Relaxed structures: NaNO3

In NaNO3, every Na atom was replaced by Li, K or Cs. Each began in the structure of NaNO3, and the atoms and the lattice relaxed within its symmetry.

NaNO3 (R32), relaxed in PBEsol (Quantum ESPRESSO):
{"group": "R32", "cell": {"a": 5.064, "c": 8.718}, "sites": [["N", "3b", 0, 0, 0.5], ["Na", "3a", 0, 0, 0], ["O", "9e", 0, 0.2483, 0.5]]}

NaNO3 (R32), relaxed in MS-B86bl (VASP):
{"group": "R32", "cell": {"a": 5.2, "c": 9.101}, "sites": [["N", "3b", 0, 0, 0.5], ["Na", "3a", 0, 0, 0], ["O", "9e", 0, 0.2448, 0.5]]}

NaNO3 (R32), relaxed in r2SCAN0 (VASP):
{"group": "R32", "cell": {"a": 4.969, "c": 8.68}, "sites": [["N", "3b", 0, 0, 0.5], ["Na", "3a", 0, 0, 0], ["O", "9e", 0, 0.2503, 0.5]]}

NaNO3 (R32), relaxed in vdW-DF-cx (SIESTA):
{"group": "R32", "cell": {"a": 5.102, "c": 8.732}, "sites": [["N", "3b", 0, 0, 0.5], ["Na", "3a", 0, 0, 0], ["O", "9e", 0, 0.2508, 0.5]]}

LiNO3 (R32), relaxed in PBEsol (Quantum ESPRESSO):
{"group": "R32", "cell": {"a": 4.665, "c": 8.0}, "sites": [["Li", "3a", 0, 0, 0], ["N", "3b", 0, 0, 0.5], ["O", "9e", 0, 0.2695, 0.5]]}

LiNO3 (R32), relaxed in LDA (VASP):
{"group": "R32", "cell": {"a": 4.567, "c": 7.72}, "sites": [["Li", "3a", 0, 0, 0], ["N", "3b", 0, 0, 0.5], ["O", "9e", 0, 0.2743, 0.5]]}

LiNO3 (R32), relaxed in MS-B86bl (VASP):
{"group": "R32", "cell": {"a": 4.784, "c": 8.325}, "sites": [["Li", "3a", 0, 0, 0], ["N", "3b", 0, 0, 0.5], ["O", "9e", 0, 0.2659, 0.5]]}

LiNO3 (R32), relaxed in r2SCAN0 (VASP):
{"group": "R32", "cell": {"a": 4.608, "c": 7.995}, "sites": [["Li", "3a", 0, 0, 0], ["N", "3b", 0, 0, 0.5], ["O", "9e", 0, 0.2697, 0.5]]}

LiNO3 (R32), relaxed in vdW-DF-cx (SIESTA):
{"group": "R32", "cell": {"a": 4.681, "c": 8.026}, "sites": [["Li", "3a", 0, 0, 0], ["N", "3b", 0, 0, 0.5], ["O", "9e", 0, 0.2734, 0.5]]}

KNO3 (R32), unstable to distortion according to a learned potential, relaxed in PBEsol (Quantum ESPRESSO):
{"group": "R32", "cell": {"a": 5.516, "c": 9.76}, "sites": [["K", "3a", 0, 0, 0], ["N", "3b", 0, 0, 0.5], ["O", "9e", 0, 0.2281, 0.5]]}

KNO3 (R32), unstable to distortion according to a learned potential, relaxed in MS-B86bl (VASP):
{"group": "R32", "cell": {"a": 5.696, "c": 10.456}, "sites": [["K", "3a", 0, 0, 0], ["N", "3b", 0, 0, 0.5], ["O", "9e", 0, 0.2237, 0.5]]}

KNO3 (R32), unstable to distortion according to a learned potential, relaxed in r2SCAN0 (VASP):
{"group": "R32", "cell": {"a": 5.505, "c": 9.749}, "sites": [["K", "3a", 0, 0, 0], ["N", "3b", 0, 0, 0.5], ["O", "9e", 0, 0.2261, 0.5]]}

KNO3 (R32), unstable to distortion according to a learned potential, relaxed in vdW-DF-cx (SIESTA):
{"group": "R32", "cell": {"a": 5.546, "c": 9.553}, "sites": [["K", "3a", 0, 0, 0], ["N", "3b", 0, 0, 0.5], ["O", "9e", 0, 0.2309, 0.5]]}

CsNO3 (R32), unstable to distortion according to a learned potential, relaxed in LDA (VASP):
{"group": "R32", "cell": {"a": 5.841, "c": 10.571}, "sites": [["Cs", "3a", 0, 0, 0], ["N", "3b", 0, 0, 0.5], ["O", "9e", 0, 0.2149, 0.5]]}

CsNO3 (R32), unstable to distortion according to a learned potential, relaxed in r2SCAN (VASP):
{"group": "R32", "cell": {"a": 5.978, "c": 11.274}, "sites": [["Cs", "3a", 0, 0, 0], ["N", "3b", 0, 0, 0.5], ["O", "9e", 0, 0.211, 0.5]]}

CsNO3 (R32), unstable to distortion according to a learned potential, relaxed in MS-B86bl (VASP):
{"group": "R32", "cell": {"a": 6.162, "c": 11.934}, "sites": [["Cs", "3a", 0, 0, 0], ["N", "3b", 0, 0, 0.5], ["O", "9e", 0, 0.207, 0.5]]}

CsNO3 (R32), unstable to distortion according to a learned potential, relaxed in r2SCAN0 (VASP):
{"group": "R32", "cell": {"a": 5.964, "c": 11.188}, "sites": [["Cs", "3a", 0, 0, 0], ["N", "3b", 0, 0, 0.5], ["O", "9e", 0, 0.2089, 0.5]]}

CsNO3 (R32), unstable to distortion according to a learned potential, relaxed in HSE06 (VASP):
{"group": "R32", "cell": {"a": 6.007, "c": 11.384}, "sites": [["Cs", "3a", 0, 0, 0], ["N", "3b", 0, 0, 0.5], ["O", "9e", 0, 0.2082, 0.5]]}

CsNO3 (R32), unstable to distortion according to a learned potential, relaxed in vdW-DF-cx (SIESTA):
{"group": "R32", "cell": {"a": 5.813, "c": 11.191}, "sites": [["Cs", "3a", 0, 0, 0], ["N", "3b", 0, 0, 0.5], ["O", "9e", 0, 0.2205, 0.5]]}
